Relaxed structures: Mg2Cd5STe6

In Mg2Cd5STe6, every Cd atom was replaced by Zn or Hg. Each began in the structure of Mg2Cd5STe6, and the atoms and the lattice relaxed within its symmetry.

Mg2Cd5STe6 (Cm), relaxed in HSE06 (VASP):
{"group": "Cm", "cell": {"a": 32.534, "b": 4.554, "c": 6.395, "beta": 101.24}, "sites": [["Cd", "2a", 0.0635, 0.5, 0.5568], ["Cd", "2a", 0.1421, 0, 0.1357], ["Cd", "2a", 0.2882, 0, 0.2804], ["Cd", "2a", 0.3589, 0.5, 0.8507], ["Cd", "2a", 0.4984, 0.5, 0.039], ["Mg", "2a", 0.2122, 0.5, 0.7068], ["Mg", "2a", 0.4374, 0, 0.4254], ["S", "2a", 0.4984, 0, 0.2523], ["Te", "2a", 0.0671, 0, 0.8238], ["Te", "2a", 0.1392, 0.5, 0.3947], ["Te", "2a", 0.2147, 0, 0.9563], ["Te", "2a", 0.2848, 0.5, 0.5368], ["Te", "2a", 0.3628, 0, 0.1162], ["Te", "2a", 0.4325, 0.5, 0.675]]}

Mg2Zn5STe6 (Cm), relaxed in PBEsol (VASP):
{"group": "Cm", "cell": {"a": 30.838, "b": 4.275, "c": 6.054, "beta": 101.23}, "sites": [["Mg", "2a", 0.2119, 0.5, 0.7201], ["Mg", "2a", 0.4384, 0, 0.4521], ["S", "2a", 0.003, 0.5, 0.7637], ["Te", "2a", 0.067, 0, 0.3239], ["Te", "2a", 0.1349, 0.5, 0.8925], ["Te", "2a", 0.2133, 0, 0.4396], ["Te", "2a", 0.2888, 0.5, 0.0451], ["Te", "2a", 0.3589, 0, 0.6122], ["Te", "2a", 0.4332, 0.5, 0.1578], ["Zn", "2a", 0.0025, 0, 0.9651], ["Zn", "2a", 0.0627, 0.5, 0.5767], ["Zn", "2a", 0.1385, 0, 0.1468], ["Zn", "2a", 0.2883, 0, 0.2925], ["Zn", "2a", 0.3586, 0.5, 0.8618]]}

Mg2Zn5STe6 (Cm), relaxed in r2SCAN (VASP):
{"group": "Cm", "cell": {"a": 31.007, "b": 4.307, "c": 6.085, "beta": 101.24}, "sites": [["Mg", "2a", 0.0619, 0.5, 0.5492], ["Mg", "2a", 0.2881, 0, 0.2805], ["S", "2a", 0.4975, 0, 0.2396], ["Te", "2a", 0.0669, 0, 0.8402], ["Te", "2a", 0.1409, 0.5, 0.3884], ["Te", "2a", 0.2115, 0, 0.9564], ["Te", "2a", 0.2865, 0.5, 0.557], ["Te", "2a", 0.3646, 0, 0.1065], ["Te", "2a", 0.4331, 0.5, 0.6765], ["Zn", "2a", 0.1414, 0, 0.1388], ["Zn", "2a", 0.2116, 0.5, 0.7086], ["Zn", "2a", 0.3611, 0.5, 0.8511], ["Zn", "2a", 0.437, 0, 0.4222], ["Zn", "2a", 0.4978, 0.5, 0.0352]]}

Mg2Hg5STe6 (Cm), relaxed in PBEsol (VASP) (doubtful: two programs disagree under PBEsol):
{"group": "Cm", "cell": {"a": 32.335, "b": 4.543, "c": 6.354, "beta": 101.25}, "sites": [["Hg", "2a", 0.063, 0.5, 0.5606], ["Hg", "2a", 0.1429, 0, 0.1371], ["Hg", "2a", 0.2894, 0, 0.283], ["Hg", "2a", 0.3577, 0.5, 0.8518], ["Hg", "2a", 0.498, 0.5, 0.033], ["Mg", "2a", 0.2112, 0.5, 0.7073], ["Mg", "2a", 0.4387, 0, 0.4269], ["S", "2a", 0.499, 0, 0.2485], ["Te", "2a", 0.0676, 0, 0.8248], ["Te", "2a", 0.1382, 0.5, 0.3924], ["Te", "2a", 0.2154, 0, 0.9588], ["Te", "2a", 0.2845, 0.5, 0.536], ["Te", "2a", 0.363, 0, 0.116], ["Te", "2a", 0.4315, 0.5, 0.6737]]}

Mg2Hg5STe6 (Cm), relaxed in r2SCAN (VASP) (doubtful: two programs disagree under PBEsol):
{"group": "Cm", "cell": {"a": 32.568, "b": 4.58, "c": 6.396, "beta": 101.21}, "sites": [["Hg", "2a", 0.0629, 0.5, 0.5615], ["Hg", "2a", 0.1435, 0, 0.1401], ["Hg", "2a", 0.2897, 0, 0.282], ["Hg", "2a", 0.3574, 0.5, 0.8491], ["Hg", "2a", 0.4979, 0.5, 0.0315], ["Mg", "2a", 0.2114, 0.5, 0.7088], ["Mg", "2a", 0.4382, 0, 0.4266], ["S", "2a", 0.4982, 0, 0.251], ["Te", "2a", 0.0679, 0, 0.8268], ["Te", "2a", 0.1387, 0.5, 0.3956], ["Te", "2a", 0.2154, 0, 0.956], ["Te", "2a", 0.284, 0.5, 0.5351], ["Te", "2a", 0.3633, 0, 0.1151], ["Te", "2a", 0.4315, 0.5, 0.6707]]}

Mg2Zn5STe6 (Cm), held on the lattice of Mg2Cd5STe6, relaxed in HSE06 (VASP):
{"group": "Cm", "cell": {"a": 32.534, "b": 4.554, "c": 6.395, "beta": 101.24}, "sites": [["Mg", "2a", 0.2123, 0.5, 0.7115], ["Mg", "2a", 0.4384, 0, 0.4265], ["S", "2a", 0.0024, 0.5, 0.2517], ["Te", "2a", 0.0675, 0, 0.8117], ["Te", "2a", 0.1362, 0.5, 0.3787], ["Te", "2a", 0.2132, 0, 0.9826], ["Te", "2a", 0.2885, 0.5, 0.5318], ["Te", "2a", 0.3588, 0, 0.1035], ["Te", "2a", 0.4328, 0.5, 0.7036], ["Zn", "2a", 0.0019, 0, 0.0262], ["Zn", "2a", 0.0628, 0.5, 0.5442], ["Zn", "2a", 0.1388, 0, 0.1344], ["Zn", "2a", 0.2882, 0, 0.2866], ["Zn", "2a", 0.3583, 0.5, 0.857]]}

Mg2Zn5STe6 (Cm), held on the lattice of Mg2Cd5STe6, relaxed in PBEsol (VASP):
{"group": "Cm", "cell": {"a": 32.272, "b": 4.516, "c": 6.341, "beta": 101.26}, "sites": [["Mg", "2a", 0.2123, 0.5, 0.7112], ["Mg", "2a", 0.4385, 0, 0.4269], ["S", "2a", 0.0031, 0.5, 0.2491], ["Te", "2a", 0.0674, 0, 0.8097], ["Te", "2a", 0.1354, 0.5, 0.3762], ["Te", "2a", 0.2131, 0, 0.9877], ["Te", "2a", 0.2891, 0.5, 0.5305], ["Te", "2a", 0.3582, 0, 0.1013], ["Te", "2a", 0.4329, 0.5, 0.7088], ["Zn", "2a", 0.0024, 0, 0.0291], ["Zn", "2a", 0.0628, 0.5, 0.5439], ["Zn", "2a", 0.1382, 0, 0.1333], ["Zn", "2a", 0.2882, 0, 0.2861], ["Zn", "2a", 0.3583, 0.5, 0.8565]]}

Mg2Zn5STe6 (Cm), held on the lattice of Mg2Cd5STe6, relaxed in r2SCAN (VASP):
{"group": "Cm", "cell": {"a": 32.52, "b": 4.553, "c": 6.39, "beta": 101.23}, "sites": [["Mg", "2a", 0.2122, 0.5, 0.7121], ["Mg", "2a", 0.4386, 0, 0.4275], ["S", "2a", 0.0027, 0.5, 0.2512], ["Te", "2a", 0.0674, 0, 0.8093], ["Te", "2a", 0.1358, 0.5, 0.3763], ["Te", "2a", 0.213, 0, 0.9845], ["Te", "2a", 0.2888, 0.5, 0.5326], ["Te", "2a", 0.3585, 0, 0.1037], ["Te", "2a", 0.433, 0.5, 0.7063], ["Zn", "2a", 0.0025, 0, 0.0267], ["Zn", "2a", 0.063, 0.5, 0.5411], ["Zn", "2a", 0.1381, 0, 0.1316], ["Zn", "2a", 0.2882, 0, 0.2884], ["Zn", "2a", 0.3584, 0.5, 0.8587]]}
